Relaxed structures: Li2H2PCl

In Li2H2PCl, every P atom was replaced by N, As or Sb. Each began in the structure of Li2H2PCl, and the atoms and the lattice relaxed within its symmetry.

Li2H2PCl (Pm), unstable to distortion according to a learned potential, relaxed in PBE (VASP):
{"group": "Pm", "cell": {"a": 3.769, "b": 3.464, "c": 6.842, "beta": 90.49}, "sites": [["Cl", "1a", 0.2708, 0, 0.8659], ["H", "1a", 0.7341, 0, 0.4188], ["H", "1b", 0.0968, 0.5, 0.3417], ["Li", "1a", 0.3828, 0, 0.1957], ["Li", "1b", 0.7839, 0.5, 0.7763], ["P", "1b", 0.7314, 0.5, 0.4016]]}

Li2H2AsCl (Pm), held on the lattice of Li2H2PCl, relaxed in PBE (VASP):
{"group": "Pm", "cell": {"a": 3.769, "b": 3.464, "c": 6.842, "beta": 90.53}, "sites": [["As", "1b", 0.7454, 0.5, 0.4133], ["Cl", "1a", 0.268, 0, 0.8788], ["H", "1a", 0.7506, 0, 0.3508], ["H", "1b", 0.144, 0.5, 0.3447], ["Li", "1a", 0.3081, 0, 0.2121], ["Li", "1b", 0.7838, 0.5, 0.8003]]}
